Ga2TeS (P2/m)

The starting structure is that of GaS (R-3m), with 1/2 of the S replaced by Te in one ordered arrangement.

How was it computed?
We optimised the atoms and lattice with plane-wave HSE06+D3 in VASP, keeping the symmetry. For comparison we relaxed it with r2SCAN+D3(BJ) (VASP) and the machine-learned potential PET-MAD-S 1.6+D3(BJ).

Computing times, on virtual CPUs of a shared Intel Xeon server
Method | k-points | One run
HSE06+D3 (VASP) | 3×4×2 | not given
r2SCAN+D3(BJ) (VASP) | 4×7×3 | not given
SCAN (GPAW) | 4×7×3 | 2.4 min on 2 CPUs
HSE12 (VASP) | 2×4×2 | not given
PET-MAD-S 1.6+D3(BJ) | n/a | under 1 s on 1 CPU
One run is the wall time to compute the 8-atom cell from scratch, at fixed geometry with those k-points, plus any analysis of its bands, orbitals and charges, which differs between methods. Semilocal runs correct the energies, forces and stresses of HSE06+D3 (VASP) for a coarse k-mesh, and a single run's time leaves them out.

Spin-orbit coupling is left out of the properties listed below, though the crystal holds Te. The formation energy's elemental references include the S8 molecule. HSE06+D3 (VASP): In tests on layered crystals, this functional mostly had a layer's own lattice within 1%, but put the layers 2 to 3% too far apart. The HSE06+D3 k-mesh is coarse, which can put its gap about 0.05 eV off.

Where are the atoms?
Monoclinic, P2/m (No. 10), with a = 6.595 Å, b = 3.861 Å, c = 8.455 Å, β = 98.4°
S 2m (0.712, 0, 0.257)
Ga 2m (0.016, 0, 0.146), 2n (0.533, 1/2, 0.146)
Te 2n (0.221, 1/2, 0.311)

What is known of its stability?
At 0 K, rev-vdW-DF2 in the program VASP finds almost no stiffness against one strain.

What does the calculation predict?
Property | HSE06+D3 | r2SCAN+D3(BJ) | PET-MAD-S 1.6+D3(BJ)
Band gap (eV) | 1.35 | 0.81 | n/a
Formation energy (eV/atom) | n/a | −0.581 | −0.606
Volume per atom (Å³) | 26.62 | 26.04 | 25.78
Bulk modulus (GPa) | n/a | n/a | 31
Harmonic-mean electron mass (m_e) | n/a | 0.233 | n/a

In HSE06+D3 the gap is direct; the valence edge is mainly Te p and S p. LDA in the program GPAW disagrees on the band gap, giving 0.20 eV. Rev-vdW-DF2 in the program VASP disagrees on the band gap, giving 0.25 eV. SCAN+rVV10 in the program VASP has no result, as its relaxation didn't settle in 14 steps.